Relaxed structures: ZrNbV4

In ZrNbV4, one V atom in 16 was replaced by Mn, Mo or Ta. All runs used one cell of 24 atoms, in which the atoms and the lattice relaxed.

Mn substituting for V in ZrNbV4 (F-43m), 1 in 16, relaxed in r2SCAN (VASP):
{"group": "R3m", "cell": {"a": 10.377, "c": 12.068}, "sites": [["Mn", "3a", 0, 0, 0.3737], ["Nb", "3a", 0, 0, 0.7468], ["Nb", "9b", 0.0012, 0.5006, 0.7493], ["V", "9b", 0.0001, 0.5001, 0.3752], ["V", "9b", 0.0821, 0.1641, 0.5355], ["V", "9b", 0.1644, 0.0822, 0.2154], ["V", "18c", 0, 0.2517, 0.8756], ["Zr", "3a", 0, 0, 0.0015], ["Zr", "9b", 0.1676, 0.3351, 0.3328]]}

Mn substituting for V in ZrNbV4 (F-43m), 1 in 16, relaxed in PBEsol (VASP):
{"group": "R3m", "cell": {"a": 10.21, "c": 12.11}, "sites": [["Mn", "3a", 0, 0, 0.3742], ["Nb", "3a", 0, 0, 0.748], ["Nb", "9b", 0.0004, 0.5002, 0.7498], ["V", "9b", 0.0822, 0.1644, 0.5367], ["V", "9b", 0.1645, 0.0822, 0.2137], ["V", "9b", 0.1667, 0.3334, 0.7085], ["V", "18c", 0.0001, 0.2514, 0.8753], ["Zr", "3a", 0, 0, 0.0012], ["Zr", "9b", 0.1671, 0.3341, 0.333]]}

Mo substituting for V in ZrNbV4 (F-43m), 1 in 16, relaxed in r2SCAN (VASP):
{"group": "R3m", "cell": {"a": 10.356, "c": 12.305}, "sites": [["Mo", "3a", 0, 0, 0.3754], ["Nb", "3a", 0, 0, 0.7482], ["Nb", "9b", 0.0024, 0.5012, 0.7497], ["V", "9b", 0.0849, 0.1698, 0.543], ["V", "9b", 0.1668, 0.3335, 0.7081], ["V", "9b", 0.1695, 0.0848, 0.2075], ["V", "18c", 0.0843, 0.4176, 0.5421], ["Zr", "3a", 0, 0, 0.0007], ["Zr", "9b", 0.1676, 0.3351, 0.3328]]}

Mo substituting for V in ZrNbV4 (F-43m), 1 in 16, relaxed in PBEsol (VASP):
{"group": "R3m", "cell": {"a": 10.216, "c": 12.297}, "sites": [["Mo", "3a", 0, 0, 0.3754], ["Nb", "3a", 0, 0, 0.7488], ["Nb", "9b", 0.002, 0.501, 0.7501], ["V", "9b", 0.0849, 0.1698, 0.543], ["V", "9b", 0.1667, 0.3335, 0.7082], ["V", "9b", 0.1697, 0.0848, 0.2071], ["V", "18c", 0.0844, 0.4177, 0.5419], ["Zr", "3a", 0, 0, 0.0006], ["Zr", "9b", 0.1674, 0.3348, 0.3328]]}

Ta substituting for V in ZrNbV4 (F-43m), 1 in 16, relaxed in r2SCAN (VASP):
{"group": "R3m", "cell": {"a": 10.243, "c": 12.662}, "sites": [["Nb", "3a", 0, 0, 0.7503], ["Nb", "9b", 0.0019, 0.5009, 0.7508], ["Ta", "3a", 0, 0, 0.3756], ["V", "9b", 0.0855, 0.1711, 0.5479], ["V", "9b", 0.1668, 0.3335, 0.7079], ["V", "9b", 0.1701, 0.0851, 0.2014], ["V", "18c", 0.0853, 0.4186, 0.5419], ["Zr", "3a", 0, 0, 0.999], ["Zr", "9b", 0.167, 0.3341, 0.3332]]}

Ta substituting for V in ZrNbV4 (F-43m), 1 in 16, relaxed in PBEsol (VASP):
{"group": "R3m", "cell": {"a": 10.147, "c": 12.544}, "sites": [["Nb", "3a", 0, 0, 0.7505], ["Nb", "9b", 0.0017, 0.5008, 0.7506], ["Ta", "3a", 0, 0, 0.3756], ["V", "9b", 0.0854, 0.1708, 0.5474], ["V", "9b", 0.1667, 0.3334, 0.708], ["V", "9b", 0.1702, 0.0851, 0.2022], ["V", "18c", 0.085, 0.4183, 0.5418], ["Zr", "3a", 0, 0, 0.999], ["Zr", "9b", 0.1671, 0.3343, 0.3331]]}
